Computed properties of InGaBiBr (P63mc)

InGaBiBr was built from InGaBiCl (P63mc; itself made from GaSe by substitution) by replacing Cl by Br.

GPAW relaxed the cell in PBE+D3(BJ), with GPAW's PBE PAW data sets, plane waves to 600 eV, Gaussian smearing of 0.1 eV, D3(BJ) dispersion.

Computing times, on virtual CPUs of a shared server
Method | k-points | One run
PBE+D3(BJ) (GPAW) | 9×9×3 | 3.1 min on 2 CPUs
HSE06@PBE (GPAW) | 5×5×2 | 3 min on 4 CPUs
One run is the wall time to compute the 8-atom cell from scratch, at fixed geometry with those k-points, plus any analysis of its bands, orbitals and charges, which differs between methods.

A machine-learned potential finds that this structure, once disturbed, distorts and gains at least 59 meV per atom. Spin-orbit coupling is left out of the properties listed below, though the crystal holds Bi. The formation energy's elemental references include the Br2 molecule.

Band gap (eV): PBE+D3(BJ) gives 0.11
Formation energy (eV/atom): PBE+D3(BJ) gives −0.246
Volume per atom (Å³): PBE+D3(BJ) gives 33.23

The crystal is hexagonal (P63mc). Its primitive cell in POSCAR format:
InGaBiBr
1.0
4.8849 0 0
-2.4424 4.2304 0
0 0 12.8645
Br Ga In Bi
2 2 2 2
Direct
0.6667 0.3333 0.3764
0.3333 0.6667 0.8764
0.6667 0.3333 0.8727
0.3333 0.6667 0.3727
0.3333 0.6667 0.1602
0.6667 0.3333 0.6602
0.3333 0.6667 0.5906
0.6667 0.3333 0.0906